Computed properties of LiGaAsCl (I212121)

This crystal was derived from CuGaAsCl (I212121; itself made from CuGaSe2 by substitution) by replacing Cu by Li.

Our DFT code relaxed the cell in PBE, with our DFT code's soft PAW datasets, plane waves to 420 eV, Gaussian smearing of 0.02 eV. That geometry also served for the hybrid HSE06 (our DFT code). A copy was also relaxed with the machine-learned potential MACE-MPA-0.

Computing times, on virtual CPUs of a shared Intel Xeon (Granite Rapids) server
Method | k-points | One run
PBE (our DFT code) | 6×6×6 | 91 s on 1 CPU
rSCAN (GPAW) | 6×6×6 | not given
HSE06 (our DFT code) | 3×3×3 | 2.8 min on 1 CPU
MACE-MPA-0 | n/a | under 1 s on 1 CPU
One run is the wall time to compute the 8-atom cell from scratch, at fixed geometry with those k-points, plus any analysis of its bands, orbitals and charges, which differs between methods.

The HSE06 k-mesh misses a band edge, which was reached by a step of 0.47 eV along the PBE bands.

data_LiGaAsCl
_symmetry_space_group_name_H-M 'I212121'
_symmetry_Int_Tables_number 24
_cell_length_a 5.952
_cell_length_b 5.992
_cell_length_c 10.59
_cell_angle_alpha 90
_cell_angle_beta 90
_cell_angle_gamma 90
loop_
_atom_site_label
_atom_site_fract_x
_atom_site_fract_y
_atom_site_fract_z
Cl1 0.25 0.4662 0
Li1 0 0.25 0.4123
Ga1 0 0.25 0.8278
As1 0.2223 0 0.25

Property | Method and value
Band gap (eV) | PBE gives 1.19, HSE06 gives 1.91
Formation energy (eV/atom) | PBE gives −0.752, MACE-MPA-0 gives −0.805
Volume per atom (Å³) | PBE gives 23.61, MACE-MPA-0 gives 23.27
Bulk modulus (GPa) | PBE gives 26
Harmonic-mean electron mass (m_e) | PBE gives 0.528
Harmonic-mean hole mass (m_e) | PBE gives 0.75

In PBE the gap is direct; the valence edge is mainly As p; the conduction edge is mainly Ga p.

At 0 K, PBE finds no imaginary vibration at the zone centre, though MACE-MPA-0 finds a vibration that is very soft or unstable.